Relaxed structures: KCl

In KCl, one K atom in 16 was replaced by Rb, Cs or Ba. All runs used one cell of 32 atoms, in which the atoms and the lattice relaxed.

KCl (Pm-3m), relaxed in LDA (Quantum ESPRESSO):
{"group": "Pm-3m", "cell": {"a": 3.626}, "sites": [["Cl", "1b", 0.5, 0.5, 0.5], ["K", "1a", 0, 0, 0]]}

Rb substituting for K in KCl (Pm-3m), 1 in 16, relaxed in LDA (Quantum ESPRESSO):
{"group": "Fm-3m", "cell": {"a": 14.546}, "sites": [["Cl", "32f", 0.1247, 0.1247, 0.3753], ["Cl", "32f", 0.1266, 0.1266, 0.1266], ["K", "4b", 0, 0, 0.5], ["K", "8c", 0.25, 0.25, 0.25], ["K", "24d", 0, 0.25, 0.25], ["K", "24e", 0, 0, 0.2508], ["Rb", "4a", 0, 0, 0]]}

Cs substituting for K in KCl (Pm-3m), 1 in 16, relaxed in LDA (Quantum ESPRESSO):
{"group": "Fm-3m", "cell": {"a": 14.612}, "sites": [["Cl", "32f", 0.1242, 0.1242, 0.3758], ["Cl", "32f", 0.1288, 0.1288, 0.1288], ["Cs", "4a", 0, 0, 0], ["K", "4b", 0, 0, 0.5], ["K", "8c", 0.25, 0.25, 0.25], ["K", "24d", 0, 0.25, 0.25], ["K", "24e", 0, 0, 0.2521]]}

Ba substituting for K in KCl (Pm-3m), 1 in 16, spin-polarized, relaxed in LDA (Quantum ESPRESSO):
{"group": "Fm-3m", "cell": {"a": 14.559}, "sites": [["Ba", "4a", 0, 0, 0], ["Cl", "32f", 0.1249, 0.1249, 0.1249], ["Cl", "32f", 0.1252, 0.1252, 0.3748], ["K", "4b", 0, 0, 0.5], ["K", "8c", 0.25, 0.25, 0.25], ["K", "24d", 0, 0.25, 0.25], ["K", "24e", 0, 0, 0.2549]]}
